LiKBr2 (P4/mmm)

This crystal was derived from LiTlBr2 (P4/mmm; itself made from TlBr by substitution) by replacing Tl by K.

PBE: plane-wave DFT (VASP), gave the structure
HSE06@PBE: hybrid DFT (GPAW), at the PBE geometry
PET-OMAD-S: machine-learned potential, relaxed for itself

Computing times, on virtual CPUs of a shared server
Method | k-points | One run
PBE (VASP) | 7×7×1 | not given
HSE06@PBE (GPAW) | 4×4×1 | 2.3 min on 2 CPUs
PET-OMAD-S | n/a | under 1 s on 1 CPU
One run is the wall time to compute the 12-atom cell from scratch, at fixed geometry with those k-points, plus any analysis of its bands, orbitals and charges, which differs between methods.

A machine-learned potential finds that this structure, once disturbed, distorts and gains at least 160 meV per atom. The formation energy's elemental references include the Br2 molecule.

data_LiKBr2
_symmetry_space_group_name_H-M 'P4/mmm'
_symmetry_Int_Tables_number 123
_cell_length_a 3.779
_cell_length_b 3.779
_cell_length_c 23.064
_cell_angle_alpha 90
_cell_angle_beta 90
_cell_angle_gamma 90
loop_
_atom_site_label
_atom_site_fract_x
_atom_site_fract_y
_atom_site_fract_z
Li1 0 0 0.3452
Li2 0 0 0.5
Br1 0.5 0.5 0.0894
Br2 0.5 0.5 0.2696
Br3 0.5 0.5 0.4229
K1 0 0 0.1789
K2 0 0 0

At 0 K, PET-OMAD-S finds it unstable, with imaginary vibration at the zone centre (down to 167i cm⁻¹).

Property | Method and value
Band gap (eV) | PBE gives 3.01, HSE06@PBE gives 3.96
Formation energy (eV/atom) | PBE gives −1.507, PET-OMAD-S gives −1.555
Volume per atom (Å³) | PBE gives 27.45, PET-OMAD-S gives 25.60
Harmonic-mean electron mass (m_e) | PBE gives 0.419
Harmonic-mean hole mass (m_e) | PBE gives 2.46

In PBE the gap is indirect; the valence edge is mainly Br p; the conduction edge is mainly Br s and Li s.